Relaxed structures: Pd3Ru

One point defect at a time was put into Pd3Ru: Pd-on-Ru antisite; B interstitial. The perfect cell has 24 atoms. Its lattice was held, and the atoms relaxed.

Pd3Ru (P63/mmc), spin-polarized, relaxed in PBEsol (Quantum ESPRESSO):
{"group": "P6_3/mmc", "cell": {"a": 5.438, "c": 4.494}, "sites": [["Pd", "6h", 0.169, 0.3379, 0.25], ["Ru", "2d", "1/3", "2/3", 0.75]]}

A neutral Pd-on-Ru antisite in Pd3Ru (P63/mmc), 24-atom cell, spin-polarized, relaxed in PBEsol (Quantum ESPRESSO):
{"group": "R32", "cell": {"a": 9.418, "c": 13.481}, "sites": [["Pd", "3a", 0, 0, 0], ["Pd", "9d", 0, 0.5018, 0], ["Pd", "9e", 0, 0.164, 0.5], ["Pd", "18f", 0.0002, 0.1662, 0.8319], ["Pd", "18f", 0.0029, 0.5041, 0.3326], ["Ru", "6c", 0, 0, 0.3326], ["Ru", "9e", 0, 0.6656, 0.5]]}

A neutral B interstitial in Pd3Ru (P63/mmc), 24-atom cell, spin-polarized, relaxed in PBEsol (Quantum ESPRESSO):
{"group": "P-1", "cell": {"a": 7.054, "b": 7.054, "c": 7.054, "alpha": 83.76, "beta": 83.76, "gamma": 83.76}, "sites": [["B", "1c", 0, 0.5, 0], ["Pd", "2i", 0.0815, 0.2325, 0.9145], ["Pd", "2i", 0.084, 0.9117, 0.7473], ["Pd", "2i", 0.0875, 0.7485, 0.4182], ["Pd", "2i", 0.2517, 0.0843, 0.4161], ["Pd", "2i", 0.2534, 0.4183, 0.5892], ["Pd", "2i", 0.2646, 0.5933, 0.9146], ["Pd", "2i", 0.4111, 0.2462, 0.0835], ["Pd", "2i", 0.4128, 0.5836, 0.256], ["Pd", "2i", 0.4205, 0.0775, 0.7491], ["Ru", "2i", 0.0872, 0.4166, 0.2621], ["Ru", "2i", 0.2535, 0.9181, 0.0862], ["Ru", "2i", 0.4191, 0.7506, 0.5813]]}
